Relaxed structures: Ti2Si3C5

One point defect at a time was put into Ti2Si3C5: C vacancy (next to 4 Si); H interstitial. The perfect cell has 50 atoms. Its lattice was held, and the atoms relaxed.

Ti2Si3C5 (Imm2), relaxed in r2SCAN+D3(BJ)-ATM:
{"group": "Imm2", "cell": {"a": 3.142, "b": 16.301, "c": 4.413}, "sites": [["C", "2b", 0, 0.5, 0.0077], ["C", "4d", 0, 0.0917, 0.011], ["C", "4d", 0, 0.3082, 0.9776], ["Si", "2a", 0, 0, 0.7514], ["Si", "4d", 0, 0.4063, 0.7496], ["Ti", "4d", 0, 0.1976, 0.7573]]}

A neutral C vacancy (next to 4 Si) in Ti2Si3C5 (Imm2), 50-atom cell, relaxed in r2SCAN:
49
Lattice="-6.3023 0 4.43 -3.1512 0 -8.86 -4.7268 -8.1617 -2.215" pbc="T T T"
Ti -6.286 -4.931 -9.918
C -9.452 -6.663 -8.784
Si -11.037 -6.623 -7.733
Si -7.877 -6.626 -7.737
Ti -4.742 -3.233 -7.702
Si -4.766 0 -7.663
C -7.869 -5.024 -6.752
C -4.725 -1.498 -6.569
Ti -9.453 -4.916 -5.523
Ti -6.296 -4.924 -5.519
Si -6.31 -1.539 -5.518
Si -3.15 -1.536 -5.522
C -9.452 -3.143 -4.486
C -6.311 -3.129 -4.533
C -3.142 -3.138 -4.537
C -12.616 -6.664 -4.368
C -9.447 -6.662 -4.382
C -6.309 -6.681 -4.371
C -6.327 0 -4.39
C -3.15 0 -4.385
Si -4.726 -6.337 -3.517
Si -11.017 -6.624 -3.333
Si -7.884 -6.619 -3.316
Ti -7.862 -3.231 -3.273
Ti -4.727 -3.245 -3.308
Si -4.723 0 -3.299
Si -1.566 0 -3.32
Si -7.85 0 -3.242
C -11.031 -5.037 -2.333
C -7.874 -5.032 -2.313
C -4.725 -5.019 -2.271
C -7.889 -1.498 -2.153
C -4.72 -1.499 -2.167
C -1.582 -1.48 -2.156
Ti -9.464 -4.924 -1.09
Ti -6.317 -4.928 -1.057
Si -6.29 -1.538 -1.118
Si -3.157 -1.542 -1.101
C -6.304 -3.125 -0.118
C -3.147 -3.129 -0.098
C -6.297 0 0.029
C -3.131 0 0.037
C -9.444 -6.682 0.058
Ti -7.872 -3.237 1.126
Ti -4.737 -3.238 1.125
Si -4.732 0 1.114
C -7.887 -5.032 2.112
C -4.717 -1.48 2.273
Si -6.302 -1.825 3.128

A neutral C vacancy (next to 4 Si) in Ti2Si3C5 (Imm2), 50-atom cell, relaxed in PBEsol:
49
Lattice="-6.2868 0 4.4093 -3.1434 0 -8.8187 -4.7151 -8.1528 -2.2047" pbc="T T T"
Ti -6.267 -4.916 -9.863
C -9.425 -6.653 -8.754
Si -11.006 -6.614 -7.704
Si -7.857 -6.617 -7.705
Ti -7.868 -3.238 -7.691
Ti -4.731 -3.239 -7.653
Si -4.743 0 -7.645
C -7.852 -5.014 -6.713
C -4.71 -1.5 -6.55
Ti -9.43 -4.903 -5.487
Ti -6.284 -4.915 -5.484
Si -6.291 -1.539 -5.499
Si -3.142 -1.536 -5.5
C -9.428 -3.139 -4.451
C -6.292 -3.131 -4.507
C -3.137 -3.138 -4.508
C -12.587 -6.652 -4.359
C -6.294 -6.671 -4.354
C -9.425 -6.649 -4.37
C -6.313 0 -4.376
C -3.143 0 -4.371
Si -4.714 -6.339 -3.491
Si -10.992 -6.617 -3.324
Si -7.866 -6.61 -3.305
Ti -4.715 -3.25 -3.283
Si -4.715 0 -3.292
Si -1.563 0 -3.312
Ti -7.839 -3.237 -3.249
Si -7.842 0 -3.244
C -11.005 -5.035 -2.31
C -7.855 -5.027 -2.292
C -4.713 -5.013 -2.246
C -7.872 -1.501 -2.154
C -4.71 -1.504 -2.166
C -1.579 -1.481 -2.15
Ti -9.439 -4.915 -1.077
Si -6.277 -1.536 -1.12
Si -3.151 -1.543 -1.1
Ti -6.303 -4.913 -1.039
C -6.29 -3.118 -0.105
C -3.14 -3.126 -0.087
C -6.282 0 0.02
C -3.121 0 0.029
C -9.42 -6.672 0.054
Ti -7.855 -3.238 1.13
Si -4.717 0 1.099
C -7.863 -5.022 2.107
C -4.705 -1.481 2.258
Si -6.286 -1.814 3.123

A neutral C vacancy (next to 4 Si) in Ti2Si3C5 (Imm2), 50-atom cell, relaxed in r2SCAN+D3(BJ)-ATM:
49
Lattice="-6.2848 0 4.4131 -3.1424 0 -8.8263 -4.7136 -8.1504 -2.2066" pbc="T T T"
Ti -6.268 -4.924 -9.877
C -9.424 -6.657 -8.754
Si -11.005 -6.615 -7.705
Si -7.855 -6.617 -7.708
Ti -4.729 -3.229 -7.668
Si -4.747 0 -7.641
C -7.847 -5.018 -6.727
C -4.71 -1.494 -6.547
Ti -9.427 -4.91 -5.499
Ti -6.279 -4.919 -5.494
Si -6.291 -1.536 -5.499
Si -3.141 -1.533 -5.502
C -9.425 -3.137 -4.468
C -6.292 -3.124 -4.518
C -3.134 -3.133 -4.521
C -12.582 -6.656 -4.355
C -9.421 -6.654 -4.367
C -6.291 -6.674 -4.353
C -6.31 0 -4.375
C -3.141 0 -4.37
Si -4.713 -6.337 -3.496
Si -10.987 -6.616 -3.322
Si -7.862 -6.611 -3.304
Ti -7.839 -3.227 -3.257
Ti -4.713 -3.241 -3.292
Si -4.71 0 -3.288
Si -1.562 0 -3.308
Si -7.833 0 -3.236
C -11.001 -5.032 -2.325
C -7.853 -5.027 -2.304
C -4.712 -5.014 -2.261
C -4.707 -1.496 -2.16
C -7.868 -1.494 -2.148
C -1.578 -1.476 -2.146
Ti -9.438 -4.919 -1.083
Si -6.273 -1.534 -1.115
Si -3.149 -1.539 -1.097
Ti -6.3 -4.922 -1.049
C -6.288 -3.118 -0.118
C -3.139 -3.123 -0.098
C -6.279 0 0.027
C -3.122 0 0.036
C -9.419 -6.675 0.059
Ti -7.85 -3.231 1.125
Ti -4.724 -3.232 1.124
Si -4.718 0 1.108
C -7.864 -5.026 2.102
C -4.705 -1.476 2.265
Si -6.284 -1.813 3.123

A neutral H interstitial in Ti2Si3C5 (Imm2), 50-atom cell, relaxed in r2SCAN:
51
Lattice="-6.3023 0 4.43 -3.1512 0 -8.86 -4.7268 -8.1617 -2.215" pbc="T T T"
C -7.871 -8.153 -11.049
Ti -6.296 -4.936 -9.944
C -9.45 -6.656 -8.828
Si -11.022 -6.63 -7.768
Si -7.874 -6.615 -7.77
Ti -7.863 -3.226 -7.729
Ti -4.712 -3.23 -7.741
C -7.873 -5.029 -6.752
C -11.021 -5.045 -6.738
C -7.876 -8.148 -6.622
C -4.724 -1.483 -6.619
Si -6.289 -1.527 -5.556
Si -3.157 -1.46 -5.59
Si -12.595 -8.16 -5.547
Si -6.295 -8.154 -5.545
Ti -9.443 -4.945 -5.51
Ti -6.297 -4.936 -5.526
C -9.439 -3.127 -4.55
C -6.253 -3.128 -4.543
C -12.603 -6.673 -4.394
C -9.449 -6.68 -4.389
C -6.3 -6.661 -4.392
C -6.294 0 -4.409
Si -11.028 -6.644 -3.348
Si -7.876 -6.63 -3.341
Si -4.727 -6.626 -3.338
Ti -7.854 -3.23 -3.336
Ti -4.676 -3.24 -3.331
Si -4.724 -0.003 -3.327
C -11.031 -5.049 -2.342
C -7.885 -5.026 -2.319
C -4.72 -5.016 -2.336
C -7.877 -8.157 -2.193
C -7.87 -1.502 -2.184
C -4.717 -1.517 -2.186
C -1.566 -1.471 -2.158
Si -6.301 -8.151 -1.119
Ti -9.485 -4.995 -1.12
Ti -6.292 -4.929 -1.09
Si -6.292 -1.534 -1.123
Si -3.148 -1.531 -1.112
H -8.372 -3.392 -0.622
C -9.365 -3.095 -0.167
C -6.311 -3.119 -0.08
C -3.138 -3.129 -0.108
C -9.451 -6.678 0.041
C -6.297 -0.005 0.021
Si -4.722 -0.008 1.103
Ti -7.818 -3.211 1.234
C -4.716 -1.496 2.257
Si -6.284 -1.52 3.317

A neutral H interstitial in Ti2Si3C5 (Imm2), 50-atom cell, relaxed in PBEsol:
51
Lattice="-6.2868 0 4.4093 -3.1434 0 -8.8187 -4.7151 -8.1528 -2.2047" pbc="T T T"
C -7.852 -8.143 -11.003
Ti -6.282 -4.924 -9.887
C -9.427 -6.644 -8.793
Si -10.996 -6.622 -7.734
Si -7.855 -6.607 -7.736
Ti -7.847 -3.23 -7.685
Ti -4.702 -3.234 -7.698
C -10.994 -5.042 -6.694
C -7.855 -5.021 -6.713
C -7.858 -8.139 -6.596
C -4.714 -1.488 -6.597
Si -3.151 -1.463 -5.567
Si -6.281 -8.145 -5.525
Ti -9.42 -4.934 -5.474
Ti -6.281 -4.923 -5.494
Si -6.275 -1.529 -5.534
C -9.418 -3.126 -4.524
C -6.235 -3.128 -4.517
C -12.573 -6.663 -4.379
C -9.426 -6.668 -4.374
C -6.285 -6.647 -4.377
C -6.279 -0.002 -4.394
Si -11.001 -6.635 -3.335
Si -7.857 -6.618 -3.327
Si -4.715 -6.615 -3.326
Ti -7.834 -3.235 -3.317
Ti -4.658 -3.243 -3.311
Si -7.849 0 -3.323
Si -4.713 -0.005 -3.317
C -11.004 -5.04 -2.326
C -7.864 -5.013 -2.298
C -4.708 -5.007 -2.317
C -7.858 -8.146 -2.187
C -7.851 -1.51 -2.18
C -4.706 -1.522 -2.182
C -1.564 -1.472 -2.153
Si -6.286 -8.142 -1.121
Ti -9.462 -4.976 -1.106
Ti -6.275 -4.915 -1.076
Si -6.277 -1.536 -1.121
Si -3.142 -1.531 -1.109
H -8.316 -3.381 -0.626
C -9.335 -3.095 -0.158
C -6.302 -3.118 -0.071
C -3.134 -3.127 -0.1
C -9.428 -6.665 0.035
C -6.282 -0.006 0.016
Si -4.712 -0.007 1.092
Ti -7.803 -3.216 1.241
C -4.706 -1.499 2.24
Si -6.27 -1.52 3.298

A neutral H interstitial in Ti2Si3C5 (Imm2), 50-atom cell, relaxed in r2SCAN+D3(BJ)-ATM:
51
Lattice="-6.2848 0 4.4131 -3.1424 0 -8.8263 -4.7136 -8.1504 -2.2066" pbc="T T T"
C -7.849 -8.141 -11.008
Ti -6.279 -4.93 -9.902
C -9.424 -6.648 -8.795
Si -10.991 -6.622 -7.738
Si -7.852 -6.608 -7.74
Ti -7.841 -3.221 -7.696
Ti -4.699 -3.225 -7.709
C -10.991 -5.039 -6.712
C -7.851 -5.023 -6.727
C -7.854 -8.137 -6.598
C -4.71 -1.48 -6.595
Si -3.148 -1.458 -5.569
Si -12.56 -8.149 -5.527
Si -6.278 -8.143 -5.525
Ti -9.417 -4.939 -5.486
Ti -6.28 -4.93 -5.503
Si -6.272 -1.524 -5.535
C -9.413 -3.122 -4.535
C -6.235 -3.123 -4.528
C -12.568 -6.665 -4.378
C -9.423 -6.672 -4.373
C -6.282 -6.653 -4.376
C -6.277 -0.001 -4.393
Si -10.997 -6.635 -3.335
Si -7.854 -6.621 -3.328
Si -4.714 -6.617 -3.326
Ti -7.832 -3.225 -3.322
Ti -4.662 -3.235 -3.316
Si -4.711 -0.004 -3.316
C -11 -5.042 -2.334
C -7.862 -5.019 -2.311
C -4.707 -5.01 -2.327
C -7.855 -8.145 -2.185
C -7.848 -1.499 -2.177
C -4.704 -1.514 -2.179
C -1.562 -1.468 -2.15
Si -6.283 -8.14 -1.116
Ti -9.459 -4.987 -1.113
Ti -6.275 -4.922 -1.083
Si -6.275 -1.532 -1.119
Si -3.14 -1.528 -1.107
H -8.345 -3.387 -0.622
C -9.338 -3.09 -0.167
C -6.293 -3.114 -0.079
C -3.129 -3.123 -0.108
C -9.425 -6.669 0.04
C -6.279 -0.005 0.02
Si -4.709 -0.008 1.098
Ti -7.797 -3.206 1.233
C -4.703 -1.492 2.248
Si -6.267 -1.517 3.304
